Relaxed structures: Mg3Cu5

Films of Mg3Cu5 with (010) faces were cut to different thicknesses. Each has the bulk's composition, and bare surfaces. The in-plane lattice was held at the bulk's, and all atoms relaxed.

The (010) surface of Mg3Cu5 (Amm2), 6.0 Å film, relaxed in PBEsol (Quantum ESPRESSO):
8
Lattice="2.8736 0 0 0 6.5884 0 0 0 18.3448" pbc="T T F"
Cu 0 3.501 6.699
Mg 1.437 1.227 7.154
Cu 1.437 5.144 7.855
Cu 0 0.104 9.172
Mg 0 3.213 9.172
Cu 1.437 5.144 10.49
Mg 1.437 1.227 11.191
Cu 0 3.501 11.646

The (010) surface of Mg3Cu5 (Amm2), 12.0 Å film, relaxed in PBEsol (Quantum ESPRESSO):
16
Lattice="2.8736 0 0 0 6.5884 0 0 0 24.3218" pbc="T T F"
Cu 0 3.389 6.672
Mg 1.437 1.267 7.44
Cu 1.437 5.16 7.535
Mg 0 3.651 9.232
Cu 0 6.316 9.168
Mg 1.437 1.361 10.689
Cu 1.437 5.19 10.95
Cu 0 3.316 11.862
Cu 0 0.021 12.46
Cu 1.437 1.895 13.372
Mg 1.437 4.655 13.633
Mg 0 0.357 15.09
Cu 0 3.022 15.153
Cu 1.437 1.865 16.787
Mg 1.437 4.561 16.882
Cu 0 0.095 17.649

The (010) surface of Mg3Cu5 (Amm2), 17.9 Å film, relaxed in PBEsol (Quantum ESPRESSO):
24
Lattice="2.8736 0 0 0 6.5884 0 0 0 30.2988" pbc="T T F"
Cu 0 3.37 6.693
Mg 1.437 1.252 7.441
Cu 1.437 5.143 7.558
Cu 0 6.316 9.176
Mg 0 3.647 9.254
Mg 1.437 1.353 10.703
Cu 1.437 5.198 10.962
Cu 0 3.314 11.873
Cu 0 0.029 12.489
Cu 1.437 1.894 13.379
Mg 1.437 4.665 13.633
Mg 0 0.408 15.149
Cu 0 2.995 15.149
Mg 1.437 4.665 16.666
Cu 1.437 1.894 16.92
Cu 0 0.029 17.809
Cu 0 3.314 18.426
Cu 1.437 5.198 19.337
Mg 1.437 1.353 19.596
Mg 0 3.647 21.045
Cu 0 6.316 21.123
Cu 1.437 5.143 22.74
Mg 1.437 1.252 22.858
Cu 0 3.37 23.605
